Relaxed structures: TiZrPTe2

In a sheet of TiZrPTe2, every Ti atom was replaced by V, Mn or Fe. Each began in the structure of TiZrPTe2, and the atoms and the in-plane lattice relaxed within its symmetry.

A sheet of TiZrPTe2, relaxed in LDA (CP2K):
5
Lattice="3.1777 -1.8346 0 0 3.6693 0 0 0 19.4493" pbc="T T F"
Te 1.059 1.835 6.528
Zr 2.118 0 8.453
P 0 0 9.909
Ti 1.059 1.835 11.156
Te 2.118 0 12.928

A sheet of VZrPTe2, relaxed in PBEsol (VASP):
5
Lattice="3.1278 -1.8058 0 0 3.6117 0 0 0 19.4199" pbc="T T F"
Te 1.043 1.806 6.49
Zr 2.085 0 8.483
P 0 0 9.977
V 1.043 1.806 11.079
Te 2.085 0 12.852

A sheet of VZrPTe2, relaxed in LDA (CP2K):
5
Lattice="3.1204 -1.8016 0 0 3.6031 0 0 0 19.4199" pbc="T T F"
Te 1.04 1.802 6.526
Zr 2.08 0 8.499
P 0 0 9.969
V 1.04 1.802 11.06
Te 2.08 0 12.826

A sheet of MnZrPTe2, spin-polarized, relaxed in PBEsol (VASP):
5
Lattice="3.1548 -1.8214 0 0 3.6429 0 0 0 19.4259" pbc="T T F"
Te 1.052 1.821 6.616
Zr 2.103 0 8.597
P 0 0 10.096
Mn 1.052 1.821 10.975
Te 2.103 0 12.612

A sheet of MnZrPTe2, spin-polarized, relaxed in LDA (CP2K):
5
Lattice="3.1469 -1.8168 0 0 3.6337 0 0 0 19.4259" pbc="T T F"
Te 1.049 1.817 6.647
Zr 2.098 0 8.606
P 0 0 10.075
Mn 1.049 1.817 10.962
Te 2.098 0 12.606

A sheet of FeZrPTe2, relaxed in PBEsol (VASP):
5
Lattice="3.1567 -1.8225 0 0 3.6451 0 0 0 19.4259" pbc="T T F"
Te 1.052 1.823 6.697
Zr 2.104 0 8.675
P 0 0 10.188
Fe 1.052 1.823 10.88
Te 2.104 0 12.456

A sheet of FeZrPTe2, relaxed in LDA (CP2K):
5
Lattice="3.1372 -1.8113 0 0 3.6225 0 0 0 19.4259" pbc="T T F"
Te 1.046 1.811 6.709
Zr 2.091 0 8.676
P 0 0 10.171
Fe 1.046 1.811 10.867
Te 2.091 0 12.473
